Relaxed structures: Ca4MgSe5

One point defect at a time was put into Ca4MgSe5: Ca vacancy (site 1 of 2); Mg-on-Ca antisite (site 2 of 2); O interstitial. The perfect cell has 30 atoms. Its lattice was held, and the atoms relaxed.

Ca4MgSe5 (R-3m), relaxed in r2SCAN+D3(BJ):
{"group": "R-3m", "cell": {"a": 4.103, "c": 50.307}, "sites": [["Ca", "6c", 0, 0, 0.2009], ["Ca", "6c", 0, 0, 0.3974], ["Mg", "3a", 0, 0, 0], ["Se", "3b", 0, 0, 0.5], ["Se", "6c", 0, 0, 0.0982], ["Se", "6c", 0, 0, 0.3038]]}

A neutral Ca vacancy (site 1 of 2) in Ca4MgSe5 (R-3m), 30-atom cell, relaxed in r2SCAN:
29
Lattice="0 -7.1558 0 -6.1971 -3.5779 0 2.0657 -1.1926 -16.8801" pbc="T T T"
Se -4.133 -7.154 -15.39
Se 0 -7.156 -15.39
Se -2.068 -3.577 -15.39
Ca -4.132 -9.535 -13.629
Ca -2.062 -5.965 -13.63
Ca -0.006 -2.388 -13.629
Se -2.067 -8.347 -11.922
Se -4.133 -4.77 -11.931
Se -0.002 -4.77 -11.922
Ca 0.025 -7.17 -10.135
Ca -4.133 -7.125 -10.134
Ca -2.093 -3.592 -10.134
Se -4.133 -9.495 -8.472
Se -2.027 -5.985 -8.47
Se -0.04 -2.407 -8.472
Ca -2.066 -8.35 -6.704
Ca 0.001 -4.77 -6.704
Se -4.129 -7.203 -4.93
Se -0.039 -7.133 -4.932
Se -2.023 -3.556 -4.93
Ca -4.13 -9.576 -3.288
Ca -2.093 -5.947 -3.287
Ca 0.03 -2.369 -3.288
Se -2.064 -8.35 -1.475
Se -4.129 -4.772 -1.464
Se 0.002 -4.771 -1.475
Mg -4.131 -7.164 -0.015
Mg -0.006 -7.152 -0.014
Mg -2.058 -3.574 -0.015

A neutral Ca vacancy (site 1 of 2) in Ca4MgSe5 (R-3m), 30-atom cell, relaxed in PBEsol:
29
Lattice="0 -7.087 0 -6.1375 -3.5435 0 2.0458 -1.1812 -16.701" pbc="T T T"
Se -4.093 -7.085 -15.221
Se 0 -7.087 -15.221
Se -2.048 -3.543 -15.221
Ca -4.093 -9.444 -13.478
Ca -2.043 -5.908 -13.479
Ca -0.006 -2.364 -13.478
Se -2.048 -8.267 -11.787
Se -4.093 -4.724 -11.797
Se -0.002 -4.724 -11.787
Ca -4.093 -7.061 -10.02
Ca 0.021 -7.099 -10.022
Ca -2.069 -3.556 -10.02
Se -4.093 -9.415 -8.373
Se -2.016 -5.923 -8.37
Se -0.031 -2.378 -8.373
Ca -2.046 -8.27 -6.636
Ca 0.001 -4.724 -6.636
Se -4.089 -7.124 -4.891
Se -0.03 -7.07 -4.894
Se -2.013 -3.527 -4.891
Ca -4.091 -9.479 -3.262
Ca -2.069 -5.893 -3.261
Ca 0.026 -2.348 -3.262
Se -2.044 -8.27 -1.472
Se -4.09 -4.726 -1.458
Se 0.002 -4.726 -1.472
Mg -4.091 -7.095 -0.015
Mg -0.006 -7.084 -0.014
Mg -2.039 -3.54 -0.015

A neutral Ca vacancy (site 1 of 2) in Ca4MgSe5 (R-3m), 30-atom cell, relaxed in r2SCAN+D3(BJ):
29
Lattice="0 -7.1074 0 -6.1552 -3.5537 0 2.0517 -1.1846 -16.769" pbc="T T T"
Se -4.105 -7.106 -15.29
Se 0 -7.108 -15.29
Se -2.054 -3.553 -15.29
Ca -4.104 -9.471 -13.54
Ca -2.049 -5.925 -13.542
Ca -0.005 -2.371 -13.54
Se -4.105 -4.737 -11.851
Se -2.053 -8.291 -11.841
Se -0.002 -4.737 -11.841
Ca -4.105 -7.081 -10.065
Ca 0.021 -7.12 -10.066
Ca -2.075 -3.566 -10.065
Se -4.105 -9.446 -8.405
Se -2.027 -5.937 -8.402
Se -0.027 -2.383 -8.405
Ca -2.052 -8.293 -6.66
Ca 0.001 -4.737 -6.66
Se -4.101 -7.139 -4.907
Se -0.026 -7.093 -4.91
Se -2.023 -3.54 -4.907
Ca -4.102 -9.506 -3.267
Ca -2.075 -5.909 -3.266
Ca 0.026 -2.355 -3.267
Se -2.05 -8.293 -1.469
Se -4.102 -4.739 -1.456
Se 0.002 -4.739 -1.469
Mg -4.103 -7.114 -0.015
Mg -0.005 -7.104 -0.015
Mg -2.046 -3.551 -0.015

A neutral Mg-on-Ca antisite (site 2 of 2) in Ca4MgSe5 (R-3m), 30-atom cell, relaxed in r2SCAN:
30
Lattice="0 -7.1558 0 -6.1971 -3.5779 0 2.0657 -1.1926 -16.8801" pbc="T T T"
Mg -2.033 -8.367 -16.845
Mg 0 -4.733 -16.845
Mg 2.033 -1.212 -16.845
Se 0 -7.261 -15.316
Se -4.223 -7.103 -15.315
Se -1.975 -3.525 -15.316
Ca -4.131 -9.541 -13.654
Ca -2.066 -5.963 -13.654
Mg 0 -2.385 -13.593
Se -2.007 -8.382 -11.968
Se -4.19 -4.804 -11.967
Se 0 -4.703 -11.967
Ca -4.124 -7.16 -10.215
Ca 0 -7.147 -10.215
Ca -2.073 -3.582 -10.215
Se -4.131 -9.541 -8.469
Se -2.066 -5.964 -8.469
Se 0 -2.385 -8.465
Ca -2.063 -8.35 -6.723
Ca -4.134 -4.772 -6.724
Ca 0 -4.768 -6.724
Se -4.131 -7.156 -4.976
Se 0.001 -7.154 -4.976
Se -2.067 -3.579 -4.976
Ca -4.137 -9.544 -3.232
Ca -2.066 -5.957 -3.232
Ca 0.006 -2.389 -3.232
Se -2.066 -8.349 -1.509
Se -4.132 -4.771 -1.444
Se 0 -4.77 -1.444

A neutral Mg-on-Ca antisite (site 2 of 2) in Ca4MgSe5 (R-3m), 30-atom cell, relaxed in PBEsol:
30
Lattice="0 -7.087 0 -6.1375 -3.5435 0 2.0458 -1.1812 -16.701" pbc="T T T"
Mg -2.026 -8.28 -16.668
Mg 0 -4.702 -16.668
Mg 2.026 -1.192 -16.668
Se 0 -7.186 -15.153
Se -4.178 -7.037 -15.152
Se -1.96 -3.494 -15.153
Ca -4.092 -9.449 -13.505
Ca -2.046 -5.906 -13.505
Mg 0 -2.362 -13.441
Se -1.992 -8.299 -11.835
Se -4.146 -4.756 -11.834
Se 0 -4.662 -11.834
Ca -4.083 -7.092 -10.103
Ca 0 -7.077 -10.102
Ca -2.055 -3.549 -10.102
Se -4.091 -9.449 -8.376
Se -2.046 -5.906 -8.376
Se 0 -2.362 -8.377
Ca -2.043 -8.27 -6.652
Ca -4.094 -4.726 -6.653
Ca 0 -4.721 -6.653
Se -4.092 -7.087 -4.926
Se 0.001 -7.086 -4.926
Se -2.047 -3.545 -4.926
Ca -4.095 -9.451 -3.203
Ca -2.046 -5.902 -3.203
Ca 0.003 -2.364 -3.203
Se -2.046 -8.268 -1.494
Se -4.092 -4.725 -1.438
Se 0 -4.725 -1.438

A neutral Mg-on-Ca antisite (site 2 of 2) in Ca4MgSe5 (R-3m), 30-atom cell, relaxed in r2SCAN+D3(BJ):
30
Lattice="0 -7.1074 0 -6.1552 -3.5537 0 2.0517 -1.1846 -16.769" pbc="T T T"
Mg -2.025 -8.307 -16.733
Mg 0 -4.708 -16.733
Mg 2.025 -1.2 -16.733
Se 0 -7.21 -15.217
Se -4.193 -7.056 -15.216
Se -1.963 -3.502 -15.217
Ca -4.103 -9.477 -13.566
Ca -2.052 -5.923 -13.566
Mg 0 -2.369 -13.504
Se -1.994 -8.326 -11.891
Se -4.162 -4.772 -11.891
Se 0 -4.671 -11.891
Ca -4.094 -7.113 -10.149
Ca 0 -7.097 -10.149
Ca -2.061 -3.559 -10.149
Se -4.103 -9.476 -8.413
Se -2.052 -5.923 -8.413
Se 0 -2.369 -8.412
Ca -2.049 -8.294 -6.678
Ca -4.106 -4.74 -6.679
Ca 0 -4.735 -6.679
Se -4.103 -7.108 -4.942
Se 0.001 -7.106 -4.942
Se -2.053 -3.555 -4.942
Ca -4.108 -9.479 -3.208
Ca -2.052 -5.917 -3.208
Ca 0.005 -2.372 -3.208
Se -2.052 -8.292 -1.494
Se -4.104 -4.738 -1.433
Se 0 -4.738 -1.433

A neutral O interstitial in Ca4MgSe5 (R-3m), 30-atom cell, relaxed in r2SCAN:
31
Lattice="0 -7.1558 0 -6.1971 -3.5779 0 2.0657 -1.1926 -16.8801" pbc="T T T"
Mg -4.131 -11.739 -16.796
Se -4.131 -7.596 -15.636
Se -0.065 -6.982 -15.426
Se -2.001 -3.404 -15.426
O -4.131 -5.807 -15.166
Ca -2.19 -5.862 -13.774
Ca 0.124 -2.284 -13.774
Ca -4.131 -9.584 -13.528
Se -2.053 -8.273 -11.983
Se -0.012 -4.695 -11.983
Se -4.131 -4.739 -11.866
Ca -4.131 -7.13 -10.215
Ca -0.024 -7.093 -10.221
Ca -2.041 -3.515 -10.222
Se -4.131 -9.502 -8.486
Se -2.067 -5.917 -8.483
Se 0.001 -2.341 -8.483
Ca -2.065 -8.313 -6.761
Ca -4.132 -4.735 -6.762
Ca 0 -4.736 -6.759
Se -4.129 -7.127 -5.023
Se 0 -7.133 -5.032
Se -2.068 -3.549 -5.023
Ca -4.137 -9.518 -3.305
Ca -2.06 -5.94 -3.305
Ca 0 -2.372 -3.299
Se 0 -4.781 -1.584
Se -2.021 -8.325 -1.536
Se -4.176 -4.748 -1.535
Mg -3.964 -7.139 -0.124
Mg -2.234 -3.561 -0.124

A neutral O interstitial in Ca4MgSe5 (R-3m), 30-atom cell, relaxed in PBEsol:
31
Lattice="0 -7.087 0 -6.1375 -3.5435 0 2.0458 -1.1812 -16.701" pbc="T T T"
Mg -4.092 -11.635 -16.624
Se -4.092 -7.543 -15.481
Se -0.062 -6.912 -15.256
Se -1.984 -3.369 -15.256
O -4.092 -5.752 -14.978
Ca -2.17 -5.812 -13.619
Ca 0.124 -2.268 -13.619
Ca -4.092 -9.501 -13.378
Se -2.031 -8.196 -11.854
Se -0.015 -4.653 -11.854
Se -4.092 -4.698 -11.723
Ca -4.092 -7.068 -10.104
Ca -0.025 -7.024 -10.11
Ca -2.021 -3.481 -10.11
Se -4.092 -9.412 -8.393
Se -2.049 -5.859 -8.392
Se 0.002 -2.318 -8.392
Ca -2.044 -8.23 -6.692
Ca -4.093 -4.687 -6.692
Ca 0 -4.689 -6.691
Se -4.088 -7.056 -4.974
Se 0 -7.059 -4.98
Se -2.05 -3.512 -4.974
Ca -4.096 -9.42 -3.273
Ca -2.042 -5.876 -3.274
Ca 0 -2.348 -3.279
Se 0 -4.723 -1.565
Se -1.988 -8.24 -1.531
Se -4.149 -4.697 -1.531
Mg -3.919 -7.065 -0.132
Mg -2.218 -3.522 -0.132

A neutral O interstitial in Ca4MgSe5 (R-3m), 30-atom cell, relaxed in r2SCAN+D3(BJ):
31
Lattice="0 -7.1074 0 -6.1552 -3.5537 0 2.0517 -1.1846 -16.769" pbc="T T T"
Mg -4.104 -11.658 -16.698
Se -4.103 -7.545 -15.529
Se -0.064 -6.934 -15.326
Se -1.987 -3.38 -15.326
O -4.103 -5.758 -15.065
Ca -2.173 -5.826 -13.682
Ca 0.121 -2.273 -13.682
Ca -4.103 -9.528 -13.443
Se -2.038 -8.221 -11.907
Se -0.014 -4.667 -11.907
Se -4.103 -4.713 -11.784
Ca -0.024 -7.047 -10.154
Ca -2.028 -3.493 -10.155
Ca -4.103 -7.087 -10.148
Se -4.103 -9.44 -8.429
Se -2.054 -5.878 -8.427
Se 0.002 -2.326 -8.427
Ca -2.051 -8.256 -6.716
Ca -4.104 -4.703 -6.717
Ca 0 -4.704 -6.714
Se -4.101 -7.078 -4.989
Se 0 -7.082 -4.996
Se -2.055 -3.524 -4.989
Ca -4.107 -9.451 -3.28
Ca -2.049 -5.897 -3.281
Ca 0 -2.353 -3.279
Se 0 -4.742 -1.573
Se -2.003 -8.266 -1.524
Se -4.152 -4.712 -1.524
Mg -3.939 -7.087 -0.124
Mg -2.216 -3.534 -0.124
